Relaxed structures: MoSe2

Sheets with different numbers of (001) layers were taken from layered MoSe2, stacked as in the bulk. Each sheet stands free in vacuum, and its atoms and in-plane lattice relaxed.

MoSe2 (P21/m), relaxed in r2SCAN+D3(BJ) (VASP):
{"group": "P2_1/m", "cell": {"a": 5.926, "b": 3.293, "c": 12.897, "beta": 94.37}, "sites": [["Mo", "2e", 0.1915, 0.25, 0.007], ["Mo", "2e", 0.3108, 0.75, 0.5064], ["Se", "2e", 0.0587, 0.25, 0.3924], ["Se", "2e", 0.1048, 0.75, 0.1444], ["Se", "2e", 0.4042, 0.75, 0.8924], ["Se", "2e", 0.4403, 0.25, 0.6442]]}

MoSe2 (P21/m), relaxed in PBE+D3(BJ) (VASP):
{"group": "P2_1/m", "cell": {"a": 5.918, "b": 3.27, "c": 12.536, "beta": 94.9}, "sites": [["Mo", "2e", 0.1927, 0.25, 0.0076], ["Mo", "2e", 0.3099, 0.75, 0.5067], ["Se", "2e", 0.0551, 0.25, 0.3888], ["Se", "2e", 0.1046, 0.75, 0.1498], ["Se", "2e", 0.403, 0.75, 0.8888], ["Se", "2e", 0.445, 0.25, 0.6495]]}

MoSe2 (P21/m), relaxed in LDA (CP2K):
{"group": "P2_1/m", "cell": {"a": 5.877, "b": 3.256, "c": 12.584, "beta": 94.25}, "sites": [["Mo", "2e", 0.1919, 0.25, 0.0076], ["Mo", "2e", 0.3104, 0.75, 0.507], ["Se", "2e", 0.0583, 0.25, 0.3909], ["Se", "2e", 0.1015, 0.75, 0.1482], ["Se", "2e", 0.4059, 0.75, 0.8909], ["Se", "2e", 0.4423, 0.25, 0.648]]}

A sheet of MoSe2 (P21/m), 1 layer, relaxed in r2SCAN+D3(BJ) (VASP):
6
Lattice="5.9218 0 0 0 3.2777 0 0 0 16.7416" pbc="T T F"
Se 5.421 0.819 6.512
Se 2.507 2.458 6.968
Mo 4.794 2.458 8.294
Mo 1.127 0.819 8.448
Se 3.414 0.819 9.773
Se 0.501 2.458 10.23

A sheet of MoSe2 (P21/m), 1 layer, relaxed in PBE+D3(BJ) (VASP):
6
Lattice="5.9087 0 0 0 3.2489 0 0 0 16.7416" pbc="T T F"
Se 5.419 0.812 6.495
Se 2.512 2.437 6.952
Mo 4.778 2.437 8.294
Mo 1.131 0.812 8.447
Se 3.397 0.812 9.789
Se 0.49 2.437 10.246

A sheet of MoSe2 (P21/m), 1 layer, relaxed in LDA (CP2K):
6
Lattice="5.8549 0 0 0 3.2244 0 0 0 16.7416" pbc="T T F"
Se 5.369 0.806 6.508
Se 2.491 2.418 6.973
Mo 4.737 2.418 8.293
Mo 1.118 0.806 8.448
Se 3.364 0.806 9.769
Se 0.486 2.418 10.233

A sheet of MoSe2 (P21/m), 2 layers, relaxed in r2SCAN+D3(BJ) (VASP):
12
Lattice="5.9225 0 0 0 3.2884 0 0 0 22.9843" pbc="T T F"
Se 5.374 0.822 6.42
Se 2.447 2.466 6.879
Mo 4.736 2.466 8.195
Mo 1.066 0.822 8.367
Se 3.36 0.822 9.659
Se 0.426 2.466 10.138
Se 2.981 2.466 12.851
Se 5.9 0.822 13.328
Mo 3.61 0.822 14.624
Mo 1.357 2.466 14.79
Se 4.991 2.466 16.109
Se 1.992 0.822 16.566

A sheet of MoSe2 (P21/m), 2 layers, relaxed in PBE+D3(BJ) (VASP):
12
Lattice="5.9107 0 0 0 3.2632 0 0 0 22.9843" pbc="T T F"
Se 5.382 0.816 6.492
Se 2.456 2.447 6.953
Mo 4.729 2.447 8.282
Mo 1.078 0.816 8.458
Se 3.354 0.816 9.754
Se 0.418 2.447 10.241
Se 2.957 2.447 12.748
Se 5.873 0.816 13.233
Mo 3.602 0.816 14.535
Mo 1.342 2.447 14.702
Se 4.981 2.447 16.034
Se 1.991 0.816 16.494

A sheet of MoSe2 (P21/m), 2 layers, relaxed in LDA (CP2K):
12
Lattice="5.8641 0 0 0 3.2463 0 0 0 22.9843" pbc="T T F"
Se 5.328 0.812 6.513
Se 2.423 2.435 6.98
Mo 4.682 2.435 8.286
Mo 1.054 0.812 8.465
Se 3.315 0.812 9.738
Se 0.402 2.435 10.235
Se 2.944 2.435 12.754
Se 5.841 0.812 13.249
Mo 3.584 0.812 14.527
Mo 1.348 2.435 14.699
Se 4.954 2.435 16.007
Se 1.99 0.812 16.474

A sheet of MoSe2 (P21/m), 3 layers, relaxed in r2SCAN+D3(BJ) (VASP):
18
Lattice="5.9246 0 0 0 3.2859 0 0 0 29.2339" pbc="T T F"
Se 5.462 0.821 6.299
Se 2.537 2.464 6.757
Mo 4.826 2.464 8.076
Mo 1.157 0.821 8.242
Se 3.45 0.821 9.544
Se 0.518 2.464 10.015
Se 2.925 2.464 12.762
Se 5.841 0.821 13.228
Mo 3.554 0.821 14.536
Mo 1.298 2.464 14.698
Se 4.936 2.464 16.006
Se 1.927 0.821 16.472
Se 4.334 0.821 19.219
Se 1.402 2.464 19.69
Mo 3.695 2.464 20.992
Mo 0.026 0.821 21.158
Se 2.315 0.821 22.477
Se 5.315 2.464 22.935

A sheet of MoSe2 (P21/m), 3 layers, relaxed in PBE+D3(BJ) (VASP):
18
Lattice="5.9144 0 0 0 3.2652 0 0 0 29.2339" pbc="T T F"
Se 5.444 0.816 6.492
Se 2.513 2.449 6.953
Mo 4.788 2.449 8.28
Mo 1.136 0.816 8.457
Se 3.414 0.816 9.752
Se 0.472 2.449 10.238
Se 2.909 2.449 12.748
Se 5.823 0.816 13.226
Mo 3.553 0.816 14.534
Mo 1.29 2.449 14.7
Se 4.936 2.449 16.008
Se 1.935 0.816 16.486
Se 4.372 0.816 18.996
Se 1.43 2.449 19.482
Mo 3.708 2.449 20.777
Mo 0.056 0.816 20.954
Se 2.331 0.816 22.281
Se 5.315 2.449 22.742

A sheet of MoSe2 (P21/m), 3 layers, relaxed in LDA (CP2K):
18
Lattice="5.8699 0 0 0 3.2489 0 0 0 29.2339" pbc="T T F"
Se 5.377 0.812 6.503
Se 2.467 2.437 6.971
Mo 4.729 2.437 8.275
Mo 1.098 0.812 8.454
Se 3.361 0.812 9.727
Se 0.443 2.437 10.223
Se 2.883 2.437 12.758
Se 5.781 0.812 13.245
Mo 3.524 0.812 14.531
Mo 1.284 2.437 14.703
Se 4.896 2.437 15.989
Se 1.925 0.812 16.476
Se 4.364 0.812 19.011
Se 1.446 2.437 19.506
Mo 3.71 2.437 20.78
Mo 0.078 0.812 20.959
Se 2.34 0.812 22.263
Se 5.3 2.437 22.731

A sheet of MoSe2 (P21/m), 4 layers, relaxed in r2SCAN+D3(BJ) (VASP):
24
Lattice="5.9235 0 0 0 3.2879 0 0 0 35.4766" pbc="T T F"
Se 5.434 0.822 6.177
Se 2.508 2.466 6.635
Mo 4.798 2.466 7.952
Mo 1.129 0.822 8.12
Se 3.423 0.822 9.419
Se 0.489 2.466 9.892
Se 2.947 2.466 12.63
Se 5.864 0.822 13.1
Mo 3.576 0.822 14.403
Mo 1.321 2.466 14.567
Se 4.958 2.466 15.878
Se 1.951 0.822 16.341
Se 4.358 0.822 19.133
Se 1.416 2.466 19.6
Mo 3.708 2.466 20.902
Mo 0.041 0.822 21.082
Se 2.335 0.822 22.377
Se 5.315 2.466 22.85
Se 1.843 2.466 25.591
Se 4.758 0.822 26.062
Mo 2.469 0.822 27.366
Mo 0.215 2.466 27.528
Se 3.85 2.466 28.848
Se 0.847 0.822 29.305

A sheet of MoSe2 (P21/m), 4 layers, relaxed in PBE+D3(BJ) (VASP):
24
Lattice="5.9145 0 0 0 3.2656 0 0 0 35.4766" pbc="T T F"
Se 5.467 0.816 6.463
Se 2.537 2.449 6.924
Mo 4.811 2.449 8.25
Mo 1.159 0.816 8.428
Se 3.435 0.816 9.723
Se 0.494 2.449 10.209
Se 2.929 2.449 12.717
Se 5.842 0.816 13.195
Mo 3.572 0.816 14.504
Mo 1.309 2.449 14.667
Se 4.955 2.449 15.981
Se 1.953 0.816 16.455
Se 4.368 0.816 19.015
Se 1.418 2.449 19.494
Mo 3.697 2.449 20.795
Mo 0.046 0.816 20.982
Se 2.326 0.816 22.278
Se 5.289 2.449 22.761
Se 1.809 2.449 25.279
Se 4.721 0.816 25.76
Mo 2.451 0.816 27.065
Mo 0.189 2.449 27.231
Se 3.832 2.449 28.562
Se 0.838 0.816 29.021

A sheet of MoSe2 (P21/m), 4 layers, relaxed in LDA (CP2K):
24
Lattice="5.8717 0 0 0 3.2507 0 0 0 35.4766" pbc="T T F"
Se 5.368 0.813 6.483
Se 2.457 2.438 6.952
Mo 4.72 2.438 8.255
Mo 1.087 0.813 8.435
Se 3.351 0.813 9.706
Se 0.433 2.438 10.203
Se 2.904 2.438 12.732
Se 5.803 0.813 13.221
Mo 3.544 0.813 14.504
Mo 1.304 2.438 14.675
Se 4.918 2.438 15.965
Se 1.943 0.813 16.448
Se 4.335 0.813 19.027
Se 1.406 2.438 19.514
Mo 3.672 2.438 20.794
Mo 0.04 0.813 20.984
Se 2.307 0.813 22.257
Se 5.249 2.438 22.75
Se 1.852 2.438 25.28
Se 4.75 0.813 25.774
Mo 2.49 0.813 27.052
Mo 0.252 2.438 27.223
Se 3.863 2.438 28.528
Se 0.894 0.813 28.997
